Relaxed structures: Cu3Se2

One point defect at a time was put into Cu3Se2: Cu vacancy (7-fold site); Se vacancy; Cu-on-Se antisite. The perfect cell has 30 atoms. Its lattice was held, and the atoms relaxed.

Cu3Se2 (Cm), relaxed in PBEsol (GPAW):
{"group": "Cm", "cell": {"a": 8.838, "b": 8.838, "c": 4.342, "beta": 90.0}, "sites": [["Cu", "2a", 0.1458, 0.5, 0.7648], ["Cu", "2a", 0.3543, 0, 0.7654], ["Cu", "4b", 0, 0.1457, 0.235], ["Cu", "4b", 0.25, 0.25, 0.9999], ["Se", "2a", 0.2327, 0, 0.2704], ["Se", "2a", 0.2673, 0.5, 0.2702], ["Se", "4b", 0.5, 0.2327, 0.7297]]}

A neutral Cu vacancy (7-fold site) in Cu3Se2 (Cm), 30-atom cell, relaxed in PBEsol (GPAW):
29
Lattice="6.2495 0 4.3422 0 6.2495 4.3422 -6.2495 -6.2495 4.3422" pbc="T T T"
Se -1.444 -1.67 3.177
Se 1.445 1.771 3.187
Cu -0.861 2.264 3.326
Cu 0.023 0.025 4.306
Cu 3.086 3.148 4.347
Cu 0.023 6.211 4.347
Cu -3.144 -3.127 4.356
Cu 4.046 -0.914 5.346
Cu 2.211 0.921 5.346
Cu -4.056 -5.353 5.431
Cu -2.252 -0.927 5.364
Se -4.624 -1.499 5.525
Se 1.674 -1.451 5.49
Se -1.686 1.439 5.5
Se 4.579 1.454 5.511
Se 1.658 4.783 5.471
Se 1.447 -4.593 7.524
Se -1.469 -1.678 7.524
Se 1.454 1.681 7.519
Se 4.896 4.57 7.529
Cu 0.93 4.055 7.617
Cu -0.916 -4.04 7.667
Cu 0.924 -2.2 7.655
Cu -0.915 2.21 7.655
Cu 3.15 3.148 8.648
Cu -0.003 -0.02 8.698
Cu 2.197 0.873 9.706
Cu -2.228 -0.931 9.773
Se -1.683 1.441 9.848

A neutral Se vacancy in Cu3Se2 (Cm), 30-atom cell, relaxed in PBEsol (GPAW):
29
Lattice="6.2495 0 4.3422 0 6.2495 4.3422 -6.2495 -6.2495 4.3422" pbc="T T T"
Cu 0.037 -0.005 0.071
Se -1.53 -1.676 3.185
Se 1.483 1.742 3.162
Cu -0.942 2.183 3.317
Cu 0.806 3.931 3.737
Cu -3.131 -3.173 4.202
Cu 0.035 0.031 4.304
Cu 3.12 3.162 4.413
Cu -2.186 -0.957 5.344
Cu 4.048 -0.897 5.344
Cu 2.228 0.923 5.344
Cu -3.983 -5.263 5.364
Se 1.696 -1.429 5.482
Se -1.725 1.4 5.493
Se 4.584 1.459 5.522
Se 1.755 4.88 5.68
Se 1.419 -4.619 7.512
Cu 0.857 -2.267 7.531
Se -1.494 -1.706 7.512
Se 1.449 1.595 7.527
Se 4.867 4.607 7.505
Cu -0.888 2.236 7.552
Cu -0.952 -4.077 7.663
Cu 0.884 4.009 7.718
Cu -0.048 -0.006 8.544
Cu 3.155 3.16 8.646
Cu -2.138 -0.858 9.706
Cu 2.167 0.939 9.686
Se -1.621 1.504 9.789

A neutral Cu-on-Se antisite in Cu3Se2 (Cm), 30-atom cell, relaxed in PBEsol (GPAW):
30
Lattice="6.2495 0 4.3422 0 6.2495 4.3422 -6.2495 -6.2495 4.3422" pbc="T T T"
Se 1.467 1.722 3.146
Se -1.476 -1.669 3.177
Cu -0.938 2.187 3.316
Cu 0.869 3.994 3.518
Cu -3.159 -3.105 4.322
Cu 0.007 0.01 4.324
Cu -2.276 -0.957 5.347
Cu 4.047 -0.907 5.344
Cu 2.218 0.922 5.344
Cu -3.996 -5.283 5.35
Se 1.686 -1.439 5.496
Se -1.716 1.409 5.508
Se 4.58 1.455 5.503
Cu -4.667 -1.542 5.573
Se 1.728 4.852 5.599
Se 1.446 -4.582 7.501
Se -1.457 -1.679 7.501
Se 1.455 1.649 7.52
Se 4.847 4.592 7.488
Cu -0.905 2.22 7.605
Cu -0.912 -4.037 7.663
Cu 0.926 -2.199 7.658
Cu 0.904 4.029 7.68
Cu -3.12 -3.091 8.695
Cu -6.216 0.005 8.695
Cu 0.02 -0.034 8.665
Cu 3.135 3.132 8.667
Cu -2.158 -0.871 9.693
Cu 2.168 0.849 9.689
Se -1.633 1.491 9.812
